Relaxed structures: NbAl3

In NbAl3, every Al atom was replaced by Cu or Ru. Each began in the structure of NbAl3, and the atoms and the lattice relaxed within its symmetry.

NbAl3 (I4/mmm), relaxed in LAK (VASP):
{"group": "I4/mmm", "cell": {"a": 3.857, "c": 8.639}, "sites": [["Al", "2b", 0, 0, 0.5], ["Al", "4d", 0, 0.5, 0.25], ["Nb", "2a", 0, 0, 0]]}

NbAl3 (I4/mmm), relaxed in TM (VASP):
{"group": "I4/mmm", "cell": {"a": 3.821, "c": 8.55}, "sites": [["Al", "2b", 0, 0, 0.5], ["Al", "4d", 0, 0.5, 0.25], ["Nb", "2a", 0, 0, 0]]}

NbCu3 (Fm-3m), relaxed in LAK (VASP):
{"group": "Fm-3m", "cell": {"a": 6.058}, "sites": [["Cu", "4b", 0, 0, 0.5], ["Cu", "8c", 0.25, 0.25, 0.25], ["Nb", "4a", 0, 0, 0]]}

NbRu3 (I4/mmm), relaxed in r2SCAN (VASP):
{"group": "I4/mmm", "cell": {"a": 3.861, "c": 7.835}, "sites": [["Nb", "2a", 0, 0, 0], ["Ru", "2b", 0, 0, 0.5], ["Ru", "4d", 0, 0.5, 0.25]]}

NbRu3 (I4/mmm), relaxed in PBEsol (VASP):
{"group": "I4/mmm", "cell": {"a": 3.838, "c": 7.78}, "sites": [["Nb", "2a", 0, 0, 0], ["Ru", "2b", 0, 0, 0.5], ["Ru", "4d", 0, 0.5, 0.25]]}

NbRu3 (I4/mmm), held on the lattice of NbAl3, relaxed in r2SCAN (VASP):
{"group": "I4/mmm", "cell": {"a": 3.831, "c": 8.57}, "sites": [["Nb", "2a", 0, 0, 0], ["Ru", "2b", 0, 0, 0.5], ["Ru", "4d", 0, 0.5, 0.25]]}

NbRu3 (I4/mmm), held on the lattice of NbAl3, relaxed in PBEsol (VASP):
{"group": "I4/mmm", "cell": {"a": 3.824, "c": 8.568}, "sites": [["Nb", "2a", 0, 0, 0], ["Ru", "2b", 0, 0, 0.5], ["Ru", "4d", 0, 0.5, 0.25]]}
